Relaxed structures: Au8Zn2Al

Biaxial strain was applied to Au8Zn2Al in the (100) plane. Positive strain is tensile. Indices refer to the conventional cell of the ordered crystal (C2/m). The atoms and the rest of the lattice relaxed, so that the only stress is the imposed one.

Au8Zn2Al (C2/m), relaxed in r2SCAN:
{"group": "C2/m", "cell": {"a": 14.678, "b": 4.127, "c": 6.428, "beta": 108.45}, "sites": [["Al", "2a", 0, 0, 0], ["Au", "4i", 0.0288, 0.5, 0.7576], ["Au", "4i", 0.0995, 0, 0.4447], ["Au", "4i", "1/6", 0, 0.9233], ["Au", "4i", 0.1712, 0.5, 0.239], ["Zn", "4i", 0.2022, 0.5, 0.6712]]}

Au8Zn2Al (C2/m), -1% biaxial strain in the (100) plane, relaxed in r2SCAN:
{"group": "C2/m", "cell": {"a": 14.81, "b": 4.087, "c": 6.358, "beta": 107.24}, "sites": [["Al", "2a", 0, 0, 0], ["Au", "4i", 0.0296, 0.5, 0.7565], ["Au", "4i", 0.098, 0, 0.4465], ["Au", "4i", 0.1667, 0, 0.9237], ["Au", "4i", 0.1704, 0.5, 0.2393], ["Zn", "4i", 0.2038, 0.5, 0.6721]]}

Au8Zn2Al (C2/m), -1% biaxial strain in the (100) plane, relaxed in PBEsol:
{"group": "C2/m", "cell": {"a": 14.515, "b": 4.039, "c": 6.39, "beta": 107.75}, "sites": [["Al", "2a", 0, 0, 0], ["Au", "4i", 0.0362, 0.5, 0.7454], ["Au", "4i", 0.0977, 0, 0.451], ["Au", "4i", 0.1576, 0.5, 0.2201], ["Au", "4i", 0.1728, 0, 0.9225], ["Zn", "4i", 0.2121, 0.5, 0.6578]]}

Au8Zn2Al (C2/m), -1% biaxial strain in the (100) plane, relaxed in HSE06:
{"group": "C2/m", "cell": {"a": 14.652, "b": 4.09, "c": 6.431, "beta": 107.54}, "sites": [["Al", "2a", 0, 0, 0], ["Au", "4i", 0.0357, 0.5, 0.7453], ["Au", "4i", 0.0978, 0, 0.4486], ["Au", "4i", 0.157, 0.5, 0.217], ["Au", "4i", 0.172, 0, 0.9203], ["Zn", "4i", 0.2121, 0.5, 0.6577]]}

Au8Zn2Al (C2/m), -2% biaxial strain in the (100) plane, relaxed in r2SCAN:
{"group": "C2/m", "cell": {"a": 14.936, "b": 4.046, "c": 6.295, "beta": 105.12}, "sites": [["Al", "2a", 0, 0, 0], ["Au", "4i", 0.0307, 0.5, 0.7572], ["Au", "4i", 0.095, 0, 0.4513], ["Au", "4i", 0.1673, 0, 0.9256], ["Au", "4i", 0.1695, 0.5, 0.2422], ["Zn", "4i", 0.206, 0.5, 0.6728]]}

Au8Zn2Al (C2/m), -2% biaxial strain in the (100) plane, relaxed in PBEsol:
{"group": "C2/m", "cell": {"a": 14.672, "b": 3.999, "c": 6.326, "beta": 106.69}, "sites": [["Al", "2a", 0, 0, 0], ["Au", "4i", 0.0367, 0.5, 0.7479], ["Au", "4i", 0.0958, 0, 0.452], ["Au", "4i", 0.1575, 0.5, 0.2216], ["Au", "4i", 0.1733, 0, 0.9219], ["Zn", "4i", 0.2127, 0.5, 0.6581]]}

Au8Zn2Al (C2/m), -2% biaxial strain in the (100) plane, relaxed in HSE06:
{"group": "C2/m", "cell": {"a": 14.795, "b": 4.049, "c": 6.365, "beta": 106.57}, "sites": [["Al", "2a", 0, 0, 0], ["Au", "4i", 0.0362, 0.5, 0.7478], ["Au", "4i", 0.0961, 0, 0.4501], ["Au", "4i", 0.1567, 0.5, 0.2183], ["Au", "4i", 0.1728, 0, 0.9199], ["Zn", "4i", 0.2128, 0.5, 0.658]]}

Au8Zn2Al (C2/m), -3% biaxial strain in the (100) plane, relaxed in r2SCAN:
{"group": "C2/m", "cell": {"a": 15.122, "b": 4.005, "c": 6.233, "beta": 104.08}, "sites": [["Al", "2a", 0, 0, 0], ["Au", "4i", 0.032, 0.5, 0.7577], ["Au", "4i", 0.093, 0, 0.4515], ["Au", "4i", 0.1676, 0, 0.9251], ["Au", "4i", 0.1693, 0.5, 0.2435], ["Zn", "4i", 0.2074, 0.5, 0.6729]]}

Au8Zn2Al (C2/m), -3% biaxial strain in the (100) plane, relaxed in PBEsol:
{"group": "C2/m", "cell": {"a": 14.825, "b": 3.958, "c": 6.263, "beta": 105.18}, "sites": [["Al", "2a", 0, 0, 0], ["Au", "4i", 0.0368, 0.5, 0.7516], ["Au", "4i", 0.0938, 0, 0.4553], ["Au", "4i", 0.1581, 0.5, 0.2254], ["Au", "4i", 0.1736, 0, 0.9222], ["Zn", "4i", 0.2134, 0.5, 0.6587]]}

Au8Zn2Al (C2/m), -3% biaxial strain in the (100) plane, relaxed in HSE06:
{"group": "C2/m", "cell": {"a": 14.931, "b": 4.007, "c": 6.304, "beta": 104.44}, "sites": [["Al", "2a", 0, 0, 0], ["Au", "4i", 0.0359, 0.5, 0.7532], ["Au", "4i", 0.0941, 0, 0.4562], ["Au", "4i", 0.1575, 0.5, 0.2237], ["Au", "4i", 0.173, 0, 0.9212], ["Zn", "4i", 0.2138, 0.5, 0.6593]]}

Au8Zn2Al (C2/m), -3% biaxial strain in the (100) plane, other dimensions held, relaxed in r2SCAN:
{"group": "C2/m", "cell": {"a": 14.641, "b": 4.005, "c": 6.231, "beta": 107.95}, "sites": [["Al", "2a", 0, 0, 0], ["Au", "4i", 0.0342, 0.5, 0.7518], ["Au", "4i", 0.0965, 0, 0.4478], ["Au", "4i", 0.1625, 0.5, 0.2279], ["Au", "4i", 0.1711, 0, 0.9217], ["Zn", "4i", 0.209, 0.5, 0.6633]]}

Au8Zn2Al (C2/m), -3% biaxial strain in the (100) plane, other dimensions held, relaxed in PBEsol:
{"group": "C2/m", "cell": {"a": 14.243, "b": 3.958, "c": 6.262, "beta": 107.81}, "sites": [["Al", "2a", 0, 0, 0], ["Au", "4i", 0.0402, 0.5, 0.7385], ["Au", "4i", 0.0983, 0, 0.4526], ["Au", "4i", 0.1494, 0.5, 0.2074], ["Au", "4i", 0.1765, 0, 0.9206], ["Zn", "4i", 0.2179, 0.5, 0.6489]]}

Au8Zn2Al (C2/m), -3% biaxial strain in the (100) plane, other dimensions held, relaxed in HSE06:
{"group": "C2/m", "cell": {"a": 14.367, "b": 4.007, "c": 6.302, "beta": 107.58}, "sites": [["Al", "2a", 0, 0, 0], ["Au", "4i", 0.0397, 0.5, 0.7392], ["Au", "4i", 0.098, 0, 0.4507], ["Au", "4i", 0.1497, 0.5, 0.2069], ["Au", "4i", 0.1758, 0, 0.9196], ["Zn", "4i", 0.2171, 0.5, 0.6501]]}
